Relaxed structures: TiNi2Cu

Films of TiNi2Cu with (001) faces were cut to different thicknesses. Each has the bulk's composition, and bare surfaces. The in-plane lattice was held at the bulk's, and all atoms relaxed.

The (001) surface of TiNi2Cu (Pmmn), 4.4 Å film, relaxed in r2SCAN:
8
Lattice="4.1905 0 0 0 5.1342 0 0 0 15.9033" pbc="T T F"
Cu 2.095 0 6.78
Ti 2.095 2.567 6.777
Ni 0 1.22 7.069
Ni 0 3.914 7.069
Ni 2.095 1.347 8.834
Ni 2.095 3.787 8.834
Ti 0 0 9.126
Cu 0 2.567 9.124

The (001) surface of TiNi2Cu (Pmmn), 4.4 Å film, relaxed in PBEsol:
8
Lattice="4.1717 0 0 0 5.1106 0 0 0 15.9033" pbc="T T F"
Cu 2.086 0 6.762
Ti 2.086 2.555 6.758
Ni 0 1.219 7.087
Ni 0 3.892 7.087
Ni 2.086 1.337 8.817
Ni 2.086 3.774 8.817
Ti 0 0 9.145
Cu 0 2.555 9.141

The (001) surface of TiNi2Cu (Pmmn), 8.7 Å film, relaxed in r2SCAN:
16
Lattice="4.1905 0 0 0 5.1342 0 0 0 20.2755" pbc="T T F"
Cu 2.095 0 6.651
Ti 2.095 2.567 6.681
Ni 0 1.22 7.169
Ni 0 3.914 7.169
Ni 2.095 1.273 8.75
Ni 2.095 3.861 8.75
Cu 0 2.567 9.231
Ti 0 0 9.403
Ti 2.095 2.567 10.873
Cu 2.095 0 11.044
Ni 0 1.294 11.525
Ni 0 3.84 11.525
Ni 2.095 1.347 13.106
Ni 2.095 3.788 13.106
Ti 0 0 13.595
Cu 0 2.567 13.624

The (001) surface of TiNi2Cu (Pmmn), 8.7 Å film, relaxed in PBEsol:
16
Lattice="4.1717 0 0 0 5.1106 0 0 0 20.2755" pbc="T T F"
Cu 2.086 0 6.654
Ti 2.086 2.555 6.672
Ni 0 1.223 7.184
Ni 0 3.888 7.184
Ni 2.086 1.27 8.746
Ni 2.086 3.841 8.746
Cu 0 2.555 9.251
Ti 0 0 9.408
Ti 2.086 2.555 10.868
Cu 2.086 0 11.024
Ni 0 1.285 11.529
Ni 0 3.825 11.529
Ni 2.086 1.333 13.092
Ni 2.086 3.778 13.092
Ti 0 0 13.603
Cu 0 2.555 13.622

The (001) surface of TiNi2Cu (Pmmn), 13.1 Å film, relaxed in r2SCAN:
24
Lattice="4.1905 0 0 0 5.1342 0 0 0 24.6477" pbc="T T F"
Cu 2.095 0 6.643
Ti 2.095 2.567 6.663
Ni 0 1.221 7.167
Ni 0 3.913 7.167
Ni 2.095 1.28 8.732
Ni 2.095 3.854 8.732
Cu 0 2.567 9.238
Ti 0 0 9.407
Ti 2.095 2.567 10.882
Cu 2.095 0 10.978
Ni 0 1.283 11.558
Ni 0 3.851 11.558
Ni 2.095 1.284 13.09
Ni 2.095 3.85 13.09
Cu 0 2.567 13.67
Ti 0 0 13.766
Ti 2.095 2.567 15.241
Cu 2.095 0 15.41
Ni 0 1.287 15.916
Ni 0 3.848 15.916
Ni 2.095 1.346 17.481
Ni 2.095 3.788 17.481
Ti 0 0 17.984
Cu 0 2.567 18.005

The (001) surface of TiNi2Cu (Pmmn), 13.1 Å film, relaxed in PBEsol:
24
Lattice="4.1717 0 0 0 5.1106 0 0 0 24.6477" pbc="T T F"
Cu 2.086 0 6.654
Ti 2.086 2.555 6.667
Ni 0 1.222 7.186
Ni 0 3.889 7.186
Ni 2.086 1.276 8.739
Ni 2.086 3.835 8.739
Cu 0 2.555 9.26
Ti 0 0 9.417
Ti 2.086 2.555 10.883
Cu 2.086 0 10.974
Ni 0 1.277 11.561
Ni 0 3.833 11.561
Ni 2.086 1.278 13.086
Ni 2.086 3.833 13.086
Cu 0 2.555 13.674
Ti 0 0 13.765
Ti 2.086 2.555 15.231
Cu 2.086 0 15.388
Ni 0 1.279 15.909
Ni 0 3.831 15.909
Ni 2.086 1.333 17.461
Ni 2.086 3.777 17.461
Ti 0 0 17.98
Cu 0 2.555 17.994
